Relaxed structures: In8N7As

Biaxial strain was applied to In8N7As in the (100) plane. Positive strain is tensile. Indices refer to the conventional cell of the ordered crystal (Cm). The atoms and the rest of the lattice relaxed, so that the only stress is the imposed one.

In8N7As (Cm), -1% biaxial strain in the (100) plane, relaxed in PBE (VASP):
{"group": "Cm", "cell": {"a": 25.01, "b": 3.592, "c": 6.339, "beta": 104.58}, "sites": [["As", "2a", 0.3382, 0.5, 0.1765], ["In", "2a", 0.0018, 0, 0.3395], ["In", "2a", 0.0068, 0.5, 0.8402], ["In", "2a", 0.1216, 0, 0.7802], ["In", "2a", 0.1241, 0.5, 0.2988], ["In", "2a", 0.2316, 0.5, 0.0634], ["In", "2a", 0.2511, 0, 0.5846], ["In", "2a", 0.3827, 0.5, 0.5795], ["In", "2a", 0.3881, 0, 0.0186], ["N", "2a", 0.0923, 0, 0.4256], ["N", "2a", 0.0974, 0.5, 0.9352], ["N", "2a", 0.2117, 0, 0.8642], ["N", "2a", 0.2159, 0.5, 0.3901], ["N", "2a", 0.3456, 0, 0.6784], ["N", "2a", 0.4743, 0.5, 0.6474], ["N", "2a", 0.4768, 0, 0.1378]]}

In8N7As (Cm), +1% biaxial strain in the (100) plane, relaxed in PBE (VASP):
{"group": "Cm", "cell": {"a": 24.702, "b": 3.665, "c": 6.467, "beta": 105.06}, "sites": [["As", "2a", 0.1602, 0, 0.8203], ["In", "2a", 0.1131, 0.5, 0.9836], ["In", "2a", 0.1179, 0, 0.4189], ["In", "2a", 0.2502, 0.5, 0.417], ["In", "2a", 0.2688, 0, 0.9374], ["In", "2a", 0.3768, 0, 0.7022], ["In", "2a", 0.379, 0.5, 0.2208], ["In", "2a", 0.4936, 0, 0.1602], ["In", "2a", 0.4992, 0.5, 0.6624], ["N", "2a", 0.0225, 0.5, 0.8621], ["N", "2a", 0.0248, 0, 0.3514], ["N", "2a", 0.154, 0.5, 0.3214], ["N", "2a", 0.2837, 0, 0.6106], ["N", "2a", 0.2875, 0.5, 0.1334], ["N", "2a", 0.4015, 0, 0.0646], ["N", "2a", 0.4071, 0.5, 0.5736]]}

In8N7As (Cm), +2% biaxial strain in the (100) plane, relaxed in PBE (VASP):
{"group": "Cm", "cell": {"a": 24.54, "b": 3.701, "c": 6.531, "beta": 105.32}, "sites": [["As", "2a", 0.1594, 0, 0.819], ["In", "2a", 0.1138, 0.5, 0.9845], ["In", "2a", 0.1183, 0, 0.4185], ["In", "2a", 0.2508, 0.5, 0.4176], ["In", "2a", 0.269, 0, 0.9378], ["In", "2a", 0.3772, 0, 0.7025], ["In", "2a", 0.3793, 0.5, 0.2214], ["In", "2a", 0.4938, 0, 0.1603], ["In", "2a", 0.4997, 0.5, 0.6635], ["N", "2a", 0.0221, 0.5, 0.8621], ["N", "2a", 0.0243, 0, 0.3507], ["N", "2a", 0.1539, 0.5, 0.3211], ["N", "2a", 0.2834, 0, 0.6108], ["N", "2a", 0.2871, 0.5, 0.1324], ["N", "2a", 0.4009, 0, 0.0644], ["N", "2a", 0.4068, 0.5, 0.5733]]}

In8N7As (Cm), +2% biaxial strain in the (100) plane, other dimensions held, relaxed in PBE (VASP):
{"group": "Cm", "cell": {"a": 24.891, "b": 3.701, "c": 6.531, "beta": 105.1}, "sites": [["As", "2a", 0.1597, 0, 0.82], ["In", "2a", 0.1132, 0.5, 0.9839], ["In", "2a", 0.118, 0, 0.4188], ["In", "2a", 0.2506, 0.5, 0.417], ["In", "2a", 0.2685, 0, 0.9369], ["In", "2a", 0.3769, 0, 0.7027], ["In", "2a", 0.379, 0.5, 0.2203], ["In", "2a", 0.4938, 0, 0.1607], ["In", "2a", 0.499, 0.5, 0.6629], ["N", "2a", 0.0226, 0.5, 0.8626], ["N", "2a", 0.0248, 0, 0.3516], ["N", "2a", 0.1538, 0.5, 0.3207], ["N", "2a", 0.2838, 0, 0.611], ["N", "2a", 0.2876, 0.5, 0.1321], ["N", "2a", 0.4018, 0, 0.0654], ["N", "2a", 0.407, 0.5, 0.5733]]}
